Crystal record: YLu3Hf8Zr4 (P-6m2)

YLu3Hf8Zr4 was derived from LuHf2Zr (P-6m2; itself made from HfZr by substitution) by replacing 25% of the Lu by Y in an ordered pattern.

VASP relaxed the cell in PBEsol, with PBE PAW potentials (Y_sv, Zr_sv, Lu, Hf_pv), a 500 eV cutoff, Gaussian smearing of 0.1 eV. A copy was also relaxed with the machine-learned potential MACE-MPA-0.

Computing times, on virtual CPUs of a shared server
Method | k-points | One run
PBEsol (VASP) | 6×6×3 | 2.4 min on 8 CPUs
MACE-MPA-0 | n/a | under 1 s on 1 CPU
One run is the wall time to compute the 16-atom cell from scratch, at fixed geometry with those k-points, plus any analysis of its bands, orbitals and charges, which differs between methods.

The density of states is a broadened average over interpolated bands, and can be 20% or more from the value at the Fermi level itself.

The crystal is hexagonal (P-6m2). Its primitive cell in extended XYZ format, in Å:
16
Lattice="6.4525 0 0 -3.2263 5.5881 0 0 0 10.2217" pbc="T T T"
Zr 0 0 0
Zr 4.837 2.792 0
Zr 3.226 0.003 0
Zr 1.616 2.792 0
Y 0 0 5.111
Lu -1.611 2.795 5.111
Lu 0 5.586 5.111
Lu 1.611 2.795 5.111
Hf 0 1.873 2.47
Hf -1.604 4.651 2.47
Hf 3.226 1.863 2.487
Hf 1.604 4.651 2.47
Hf 0 1.873 7.752
Hf -1.604 4.651 7.752
Hf 3.226 1.863 7.734
Hf 1.604 4.651 7.752

Property | Method and value
Formation energy (eV/atom) | PBEsol gives 0.045, MACE-MPA-0 gives 0.064
Volume per atom (Å³) | PBEsol gives 23.04, MACE-MPA-0 gives 24.23
Bulk modulus (GPa) | MACE-MPA-0 gives 78
Density of states within 0.4 eV of E_F (states/eV per atom) | PBEsol gives 0.95

It has no band gap in PBEsol.

At 0 K, MACE-MPA-0 finds no imaginary vibration in a supercell of 64 atoms. In PBEsol it is unstable against its elements.